Computed properties of Cr4MoN3 (P63/mmc)

Cr4MoN3 was derived from Ti4AlN3 (P63/mmc) by replacing Ti by Cr, then replacing Al by Mo.

The geometry is from r2SCAN (VASP, 520 eV cutoff) under symmetry constraints. Single-point runs followed with MS1 (VASP). Values from the machine-learned potential PET-OMat-S follow a separate relaxation.

Computing times, on virtual CPUs of a shared Intel Xeon server
Method | k-points | One run
r2SCAN (VASP) | 12×12×2 | not given
r2SCAN (GPAW) | 12×12×2 | 19 min on 8 CPUs
MS1 (VASP) | 12×12×2 | not given
HSE06 (VASP) | 7×7×1 | not given
PET-OMat-S | n/a | under 1 s on 1 CPU
PBEsol+DMFT (w2dynamics) | 14×14×2 | not given
One run is the wall time to compute the 16-atom cell from scratch, at fixed geometry with those k-points, plus any analysis of its bands, orbitals and charges, which differs between methods. DMFT's k-points and times are for primitive cells, which can have fewer atoms, and one run covers its bands and all the iterations of its loop.

r2SCAN tends to overstate a metal's moments. MS1 is a meta-GGA “made simple”, with one fitted parameter. The density of states is a broadened average over interpolated bands, and can be 20% or more from the value at the Fermi level itself. Bulk Cr4MoN3 was computed with parallel spins. At its relaxed geometry under PBEsol, the lower of two antiparallel starts ends about 15 meV per magnetic atom lower, so the moment, gap and stability given are not the ground state's. That test may not hold for r2SCAN, which finds much larger moments.

The crystal is hexagonal (P63/mmc). Its primitive cell in POSCAR format:
Cr4MoN3
1.0
2.8796 0 0
-1.4398 2.4938 0
0 0 23.4169
N Mo Cr
6 2 8
Direct
0 0 0
0 0 0.5
0.3333 0.6667 0.6064
0.6667 0.3333 0.3936
0.6667 0.3333 0.1064
0.3333 0.6667 0.8936
0.3333 0.6667 0.25
0.6667 0.3333 0.75
0 0 0.1542
0 0 0.8458
0 0 0.6542
0 0 0.3458
0.3333 0.6667 0.0522
0.6667 0.3333 0.9478
0.6667 0.3333 0.5522
0.3333 0.6667 0.4478

Formation energy (eV/atom): PET-OMat-S gives −0.275
Spin moment per atom (μB): MS1 gives 1.16
Volume per atom (Å³): PET-OMat-S gives 10.04
Density of states within 0.4 eV of E_F (states/eV per atom): MS1 gives 0.50

Dynamical mean-field theory (PBEsol+DMFT in w2dynamics; U = 5.7 eV and J = 0.7 eV on Cr d; U = 3.7 eV and J = 0.53 eV on Mo d; a static U of 6 eV on N p) describes the paramagnet at 600 K. Such results depend on U and J, and some true Mott insulators stay metals. The paramagnet is a bad metal, in which d electrons of Cr scatter too strongly to form quasiparticles, so it has no mass enhancement. It has unscreened d moments of up to 2.7 μB.

At 0 K, PET-OMat-S finds it unstable, with imaginary vibration at the zone centre (down to 27i cm⁻¹).